Magnetic moments of Sr2NiB6O12 (R-3)

The starting structure is that of Ba2MgB6O12 (R-3), with Mg replaced by Ni, and Ba replaced by Sr.

Method
VASP relaxed the atoms and the lattice in PBE+U, with PBE PAW potentials (B, O, Ni_pv, Sr_sv), a 520 eV cutoff, Gaussian smearing of 0.05 eV, U = 6.2 eV on Ni d and 4×4×4 k-points along the computed cell's own vectors. r2SCAN was run once at that geometry, with no U, from the same starting spins. The spins are collinear and spin–orbit coupling is left out, so no moment has an orbital part. An atom's moment is the part within a sphere round it, so the atoms' moments needn't add up to the cell's. In a test, such moments on V to Ni lay typically 0.2 to 0.4 μB from measured ordered moments.

Computing times, on virtual CPUs of a shared Intel Xeon server
Method | k-points | Work | Runs | Total CPU time
PBE+U (VASP) | 4×4×4 | 1 cell of 21 atoms, relaxed | 2 | 18 min
r2SCAN (VASP) | 4×4×4 | 1 cell of 21 atoms, fixed geometry | 1 | 31 min
A total includes any relaxation, mostly from another method's geometry, and further runs for band edges, spin states, other properties or references, whose cells and meshes can differ.

The PBE+U formation energy is against the pure elements, each relaxed by the same method but with no U on Ni. It includes the fitted corrections of Wang et al. (2021) that the Materials Project uses: −0.687 eV for each O and −2.541 eV for each Ni. In a test on known compounds, such values lay typically 0.05 eV per atom from measured enthalpies, and over 0.18 in one case of ten. It doesn't show whether the crystal is stable against other compounds.

Results
Net spin moment of the 21-atom cell: PBE+U gives 2.00 μB, r2SCAN gives 2.00 μB
Formation energy: PBE+U gives −2.863 eV/atom
Volume: PBE+U gives 11.01 Å³ per atom

In PBE+U the state given has parallel spins, and a gap at the computed k-points. Its spins started with sizes of 3 μB on Ni. The crystal was relaxed from a start with parallel spins. No other order was tried, so the true one is left open. The relaxation kept the symmetry of the atoms and their starting spins. Any distortions of under 0.02 Å were then averaged out.

Structure
The crystal is trigonal, R-3 (No. 148, hexagonal axes), with a = 6.952 Å, c = 16.567 Å. These and the sites are of the conventional cell, and the computed one has 21 atoms.

Element | Site | Position | Spin moment in PBE+U (μB) | Spin moment in r2SCAN (μB)
B | 18f | 0.2811, 0.4396, 0.0790 | 0.00 | 0.00
O | 18f | 0.2431, 0.2317, 0.0821 | 0.02 | 0.04
O | 18f | 0.0501, 0.2197, 0.4121 | 0.00 | 0.00
Ni | 3a | 0, 0, 0 | 1.81 | 1.72
Sr | 6c | 0, 0, 0.2026 | 0.00 | 0.00